Relaxed structures: Lu2NbVO8

Hydrostatic pressure was applied to Lu2NbVO8. The atoms and the lattice relaxed at each pressure.

Lu2NbVO8 (C2), at 1.5 GPa, relaxed in PBEsol (VASP):
{"group": "C2", "cell": {"a": 7.001, "b": 10.796, "c": 4.976, "beta": 133.25}, "sites": [["Lu", "2a", 0, 0.8735, 0], ["Lu", "2b", 0, 0.1263, 0.5], ["Nb", "2a", 0, 0.3859, 0], ["O", "4c", 0.1603, 0.2895, 0.8923], ["O", "4c", 0.1615, 0.7085, 0.425], ["O", "4c", 0.2241, 0.963, 0.5462], ["O", "4c", 0.2312, 0.5369, 0.9146], ["V", "2b", 0, 0.6184, 0.5]]}

Lu2NbVO8 (C2), at 3 GPa, relaxed in PBEsol (VASP):
{"group": "C2", "cell": {"a": 6.961, "b": 10.751, "c": 4.955, "beta": 132.98}, "sites": [["Lu", "2a", 0, 0.8733, 0], ["Lu", "2b", 0, 0.1266, 0.5], ["Nb", "2a", 0, 0.3873, 0], ["O", "4c", 0.1601, 0.2892, 0.8927], ["O", "4c", 0.1611, 0.7087, 0.4251], ["O", "4c", 0.2244, 0.9635, 0.5436], ["O", "4c", 0.2308, 0.5364, 0.9175], ["V", "2b", 0, 0.6172, 0.5]]}

Lu2NbVO8 (C2), at 4.5 GPa, relaxed in PBEsol (VASP):
{"group": "C2", "cell": {"a": 6.929, "b": 10.71, "c": 4.938, "beta": 132.8}, "sites": [["Lu", "2a", 0, 0.8731, 0], ["Lu", "2b", 0, 0.1267, 0.5], ["Nb", "2a", 0, 0.3882, 0], ["O", "4c", 0.1603, 0.2889, 0.8933], ["O", "4c", 0.1612, 0.7089, 0.4257], ["O", "4c", 0.225, 0.964, 0.5418], ["O", "4c", 0.2306, 0.536, 0.9198], ["V", "2b", 0, 0.6164, 0.5]]}
